Magnetic moments of Na2SnV3O8 (Cc)

The starting structure is that of Li2SnV3O8 (Cc), with Li replaced by Na.

VASP relaxed the atoms and the lattice in PBE+U, with PBE PAW potentials (O, Na_pv, V_pv, Sn_d), a 520 eV cutoff, Gaussian smearing of 0.05 eV, U = 3.25 eV on V d and 4×4×2 k-points along the computed cell's own vectors. r2SCAN was run once at that geometry, with no U, from the same starting spins. The spins are collinear and spin–orbit coupling is left out, so no moment has an orbital part. An atom's moment is the part within a sphere round it, so the atoms' moments needn't add up to the cell's. In a test, such moments on V to Ni lay typically 0.2 to 0.4 μB from measured ordered moments. In a test, a search of spin orders like the one below ended with antiparallel spins for three in four known antiferromagnets, and with parallel ones for seven in eight ferromagnets.

Computing times, on virtual CPUs of a shared server
Method | k-points | Work | Runs | Total CPU time
PBE+U (VASP) | 4×4×2 | 1 cell of 28 atoms, relaxed | 8 | 15 h
r2SCAN (VASP) | 4×4×2 | 1 cell of 28 atoms, fixed geometry | 1 | 94 min
A total includes any relaxation, mostly from another method's geometry, and further runs for band edges, spin states, other properties or references, whose cells and meshes can differ.

The PBE+U formation energy is against the pure elements, each relaxed by the same method but with no U on V. It includes the fitted corrections of Wang et al. (2021) that the Materials Project uses: −0.687 eV for each O and −1.700 eV for each V. In a test on known compounds, such values lay typically 0.05 eV per atom from measured enthalpies, and over 0.18 in one case of ten. It doesn't show whether the crystal is stable against other compounds.

The crystal is monoclinic (Cc). Its 28-atom cell in fractional coordinates:
a, b, c = 6.23, 6.23, 10.161 Å; α, β, γ = 90.14°, 90.14°, 121.2°
O 0.3413 0.1639 0.6093
O 0.5136 0.4549 0.343
O 0.6389 0.3267 0.1137
O 0.0218 0.0011 0.2839
O 0.0011 0.0218 0.7839
O 0.8366 0.6713 0.6063
O 0.5257 0.0488 0.3349
O 0.9427 0.4731 0.335
O 0.1812 0.8305 0.1081
O 0.8305 0.1812 0.6081
O 0.0488 0.5257 0.8349
O 0.4731 0.9427 0.835
O 0.3267 0.6389 0.6137
O 0.1639 0.3413 0.1093
O 0.4549 0.5136 0.843
O 0.6713 0.8366 0.1063
Na 0.6597 0.3324 0.8917
Na 0.0233 0.9982 0.9853
Na 0.9982 0.0233 0.4853
Na 0.3324 0.6597 0.3917
V 0.3557 0.1658 0.2245
V 0.8348 0.17 0.2057
V 0.17 0.8348 0.7057
V 0.6488 0.8321 0.7161
V 0.8321 0.6488 0.2161
V 0.1658 0.3557 0.7245
Sn 0.6698 0.337 0.4964
Sn 0.337 0.6698 0.9964

Spin moments in μB, in the same order of atoms:
PBE+U: −0.02 −0.02 −0.04 −0.05 −0.05 −0.02 −0.02 −0.03 0.02 0.02 −0.02 −0.03 −0.04 −0.02 −0.02 −0.02 0.00 0.00 0.00 0.00 1.09 1.89 1.89 1.88 1.88 1.09 0.04 0.04
r2SCAN: −0.02 −0.01 −0.05 −0.06 −0.06 −0.02 −0.01 −0.03 0.03 0.03 −0.01 −0.03 −0.05 −0.02 −0.01 −0.02 0.00 0.00 0.00 0.00 1.20 1.80 1.80 1.77 1.77 1.20 0.05 0.05

Property | Method and value
Net spin moment of the 28-atom cell | PBE+U gives 10.00 μB, r2SCAN gives 10.00 μB
Formation energy | PBE+U gives −2.271 eV/atom
Volume | PBE+U gives 12.05 Å³ per atom

In PBE+U the state given has parallel spins, and a gap at the computed k-points. Its spins started with sizes of 3 μB on V. The crystal was first relaxed from a start with parallel spins, and two other patterns of signs were then tried at that geometry. The first state is the one given. The nearest other had antiparallel spins that cancel, and lay within 1 meV per atom of V of it, above or below. So small a difference leaves the true order open. The relaxation kept the symmetry of the atoms and their starting spins. Any distortions of under 0.02 Å were then averaged out.